Relaxed structures: SnGeSi2O8

A uniaxial stress strained SnGeSi2O8 along [010]. Positive strain is tensile. Indices refer to the conventional cell of the ordered crystal (P2/m). The atoms and the rest of the lattice relaxed, so that the only stress is the imposed one.

SnGeSi2O8 (P2/m), relaxed in PBE (VASP):
{"group": "P2/m", "cell": {"a": 4.435, "b": 2.889, "c": 8.924, "beta": 90.96}, "sites": [["Ge", "1e", 0.5, 0.5, 0], ["O", "2m", 0.2752, 0, 0.3873], ["O", "2m", 0.2995, 0, 0.9016], ["O", "2n", 0.1806, 0.5, 0.672], ["O", "2n", 0.1845, 0.5, 0.1492], ["Si", "2m", 0.0016, 0, 0.7612], ["Sn", "1h", 0.5, 0.5, 0.5]]}

SnGeSi2O8 (P2/m), +1% uniaxial strain along [010], relaxed in PBE (VASP):
{"group": "P2/m", "cell": {"a": 4.421, "b": 2.918, "c": 8.894, "beta": 91.06}, "sites": [["Ge", "1e", 0.5, 0.5, 0], ["O", "2m", 0.2761, 0, 0.3872], ["O", "2m", 0.2988, 0, 0.9014], ["O", "2n", 0.1798, 0.5, 0.6717], ["O", "2n", 0.1856, 0.5, 0.1491], ["Si", "2m", 0.0012, 0, 0.7612], ["Sn", "1h", 0.5, 0.5, 0.5]]}

SnGeSi2O8 (P2/m), +2% uniaxial strain along [010], relaxed in PBE (VASP):
{"group": "P2/m", "cell": {"a": 4.408, "b": 2.947, "c": 8.866, "beta": 91.16}, "sites": [["Ge", "1e", 0.5, 0.5, 0], ["O", "2m", 0.277, 0, 0.3871], ["O", "2m", 0.2981, 0, 0.9013], ["O", "2n", 0.179, 0.5, 0.6714], ["O", "2n", 0.1867, 0.5, 0.1489], ["Si", "2m", 0.0009, 0, 0.7612], ["Sn", "1h", 0.5, 0.5, 0.5]]}

SnGeSi2O8 (P2/m), +3% uniaxial strain along [010], relaxed in PBE (VASP):
{"group": "P2/m", "cell": {"a": 4.395, "b": 2.976, "c": 8.838, "beta": 91.26}, "sites": [["Ge", "1e", 0.5, 0.5, 0], ["O", "2m", 0.2779, 0, 0.387], ["O", "2m", 0.2975, 0, 0.9012], ["O", "2n", 0.1781, 0.5, 0.6711], ["O", "2n", 0.1879, 0.5, 0.1488], ["Si", "2m", 0.0005, 0, 0.7611], ["Sn", "1h", 0.5, 0.5, 0.5]]}

SnGeSi2O8 (P2/m), +3% uniaxial strain along [010], other dimensions held, relaxed in PBE (VASP):
{"group": "P2/m", "cell": {"a": 4.435, "b": 2.976, "c": 8.924, "beta": 90.96}, "sites": [["Ge", "1e", 0.5, 0.5, 0], ["O", "2m", 0.2782, 0, 0.3873], ["O", "2m", 0.2978, 0, 0.9014], ["O", "2n", 0.1776, 0.5, 0.6715], ["O", "2n", 0.1871, 0.5, 0.1491], ["Si", "2m", 0.0005, 0, 0.7611], ["Sn", "1h", 0.5, 0.5, 0.5]]}
